Computed properties of LaOs4Bi12 (Im-3)

LaOs4Bi12 was modelled from LaOs4As12 (Im-3) by replacing As by Bi.

How was it computed?
We optimised the atoms and lattice with plane-wave PBE in our DFT code, keeping the symmetry. We then ran LAK (VASP) on the result. For comparison we relaxed it with the machine-learned potential PET-MAD-S 1.6.

Computing times, on virtual CPUs of a shared Intel Xeon (Granite Rapids) server
Method | k-points | One run
PBE (our DFT code) | 5×5×5 | 2.8 min on 1 CPU
LAK (VASP) | 5×5×5 | not given
PET-MAD-S 1.6 | n/a | under 1 s on 1 CPU
One run is the wall time to compute the 17-atom cell from scratch, at fixed geometry with those k-points, plus any analysis of its bands, orbitals and charges, which differs between methods.

The density of states is a broadened average over interpolated bands, and can be 20% or more from the value at the Fermi level itself. The orbitals' densities at the program's own Fermi level add up to more than the PBE density of states. Two such values in three are over 10% too low, and some by half. A review of the runs doubts the density of states, as the average over energy may be centred away from the program's own Fermi level.

What does the calculation predict?
Property | PBE | PET-MAD-S 1.6 | LAK
Formation energy (eV/atom) | 0.165 | 0.137 | n/a
Volume per atom (Å³) | 27.95 | 27.07 | n/a
Bulk modulus (GPa) | n/a | 82 | n/a
Density of states within 0.4 eV of E_F (states/eV per atom) | 0.41 | n/a | 0.34

It has no band gap in PBE, and the states at the Fermi level are mainly Bi p and Os d.

What is known of its stability?
At 0 K, PBE finds no imaginary vibration at the zone centre, though PET-MAD-S 1.6 finds it unstable, with imaginary vibration at the zone centre (down to 25i cm⁻¹). In PBE it is unstable against its elements.

Where are the atoms?
The crystal is cubic (Im-3). Its primitive cell in fractional coordinates:
a, b, c = 8.515, 8.515, 8.515 Å; α, β, γ = 109.47°, 109.47°, 109.47°
Bi 0.3345 0.1749 0.8404
Bi 0.6655 0.8251 0.1596
Bi 0.6655 0.506 0.8404
Bi 0.3345 0.494 0.1596
Bi 0.1749 0.8404 0.3345
Bi 0.8251 0.1596 0.6655
Bi 0.506 0.8404 0.6655
Bi 0.494 0.1596 0.3345
Bi 0.8404 0.3345 0.1749
Bi 0.1596 0.6655 0.8251
Bi 0.8404 0.6655 0.506
Bi 0.1596 0.3345 0.494
La 0 0 0
Os 0 0 0.5
Os 0.5 0 0
Os 0 0.5 0
Os 0.5 0.5 0.5